Relaxed structures: In2Ga2SSe5

In In2Ga2SSe5, every In atom was replaced by Al or Sb. Each began in the structure of In2Ga2SSe5, and the atoms and the lattice relaxed within its symmetry.

In2Ga2SSe5 (P-3m1), unstable to distortion according to a learned potential, relaxed in rev-vdW-DF2 (VASP):
{"group": "P-3m1", "cell": {"a": 3.838, "c": 18.522}, "sites": [["Ga", "2d", "1/3", "2/3", 0.4046], ["In", "2d", "1/3", "2/3", 0.904], ["S", "1a", 0, 0, 0], ["Se", "1b", 0, 0, 0.5], ["Se", "2d", "1/3", "2/3", 0.1732], ["Se", "2d", "1/3", "2/3", 0.6615]]}

In2Ga2SSe5 (P-3m1), unstable to distortion according to a learned potential, relaxed in BEEF-vdW (VASP):
{"group": "P-3m1", "cell": {"a": 3.884, "c": 19.911}, "sites": [["Ga", "2d", "1/3", "2/3", 0.5911], ["In", "2d", "1/3", "2/3", 0.0908], ["S", "1a", 0, 0, 0], ["Se", "1b", 0, 0, 0.5], ["Se", "2d", "1/3", "2/3", 0.3476], ["Se", "2d", "1/3", "2/3", 0.8379]]}

Al2Ga2SSe5 (P-3m1), unstable to distortion according to a learned potential, relaxed in rev-vdW-DF2 (VASP):
{"group": "P-3m1", "cell": {"a": 3.67, "c": 18.584}, "sites": [["Al", "2d", "1/3", "2/3", 0.9105], ["Ga", "2d", "1/3", "2/3", 0.4029], ["S", "1a", 0, 0, 0], ["Se", "1b", 0, 0, 0.5], ["Se", "2d", "1/3", "2/3", 0.1561], ["Se", "2d", "1/3", "2/3", 0.6669]]}

Al2Ga2SSe5 (P-3m1), unstable to distortion according to a learned potential, relaxed in BEEF-vdW (VASP):
{"group": "P-3m1", "cell": {"a": 3.708, "c": 19.609}, "sites": [["Al", "2d", "1/3", "2/3", 0.9144], ["Ga", "2d", "1/3", "2/3", 0.4064], ["S", "1a", 0, 0, 0], ["Se", "1b", 0, 0, 0.5], ["Se", "2d", "1/3", "2/3", 0.1481], ["Se", "2d", "1/3", "2/3", 0.6593]]}

Sb2Ga2SSe5 (P-3m1), unstable to distortion according to a learned potential, relaxed in rev-vdW-DF2 (VASP):
{"group": "P-3m1", "cell": {"a": 3.847, "c": 18.735}, "sites": [["Ga", "2d", "1/3", "2/3", 0.5933], ["S", "1a", 0, 0, 0], ["Sb", "2d", "1/3", "2/3", 0.0984], ["Se", "1b", 0, 0, 0.5], ["Se", "2d", "1/3", "2/3", 0.3403], ["Se", "2d", "1/3", "2/3", 0.8132]]}

Sb2Ga2SSe5 (P-3m1), unstable to distortion according to a learned potential, relaxed in BEEF-vdW (VASP):
{"group": "P-3m1", "cell": {"a": 3.901, "c": 19.783}, "sites": [["Ga", "2d", "1/3", "2/3", 0.4093], ["S", "1a", 0, 0, 0], ["Sb", "2d", "1/3", "2/3", 0.9063], ["Se", "1b", 0, 0, 0.5], ["Se", "2d", "1/3", "2/3", 0.1766], ["Se", "2d", "1/3", "2/3", 0.6526]]}
